Crystal record: Sn4S3Te (Cmmm)

This crystal was modelled from Pb4S3Te (Cmmm; itself made from PbS by substitution) by replacing Pb by Sn.

How was it computed?
VASP relaxed the cell in r2SCAN, with PBE PAW potentials (S, Sn_d, Te), a 450 eV cutoff, Gaussian smearing of 0.1 eV. A copy was also relaxed with PBEsol (VASP) and the machine-learned potential PET-MAD-S 1.6.

Computing times, on virtual CPUs of a shared Intel Xeon server
Method | k-points | One run
r2SCAN (VASP) | 6×6×9 | not given
r2SCAN (GPAW) | 6×6×9 | 3.6 min on 8 CPUs
PBEsol (VASP) | 6×6×9 | not given
SCAN (VASP) | 6×6×9 | not given
MGGAC (VASP) | 6×6×9 | not given
revM11 (VASP) | 3×3×5 | not given
HSE06 (VASP) | 6×6×8 | not given
PET-MAD-S 1.6 | n/a | under 1 s on 1 CPU
One run is the wall time to compute the 8-atom cell from scratch, at fixed geometry with those k-points, plus any analysis of its bands, orbitals and charges, which differs between methods. HSE06 (VASP) takes its exact exchange from every second k-point along each axis.

A machine-learned potential finds that this structure, once disturbed, distorts and gains at least 17 meV per atom. The formation energy's elemental references include the S8 molecule.

What does the calculation predict?
Property | r2SCAN | PBEsol | PET-MAD-S 1.6
Formation energy (eV/atom) | −0.325 | −0.380 | −0.352
Volume per atom (Å³) | 26.45 | 25.51 | 26.66
Bulk modulus (GPa) | n/a | n/a | 49

It has no band gap in r2SCAN.

What is known of its stability?
At 0 K, PET-MAD-S 1.6 finds it unstable, with imaginary vibration at the zone centre (down to 116i cm⁻¹).

Where are the atoms?
The crystal is orthorhombic (Cmmm). Its primitive cell in POSCAR format:
Sn4S3Te
1.0
4.2041 -5.9618 0
4.2041 5.9618 0
0 0 4.2216
S Te Sn
3 1 4
Direct
0 0.5 0
0.5 0 0
0.5 0.5 0.5
0 0 0.5
0.7326 0.7326 0
0.7418 0.2582 0.5
0.2674 0.2674 0
0.2582 0.7418 0.5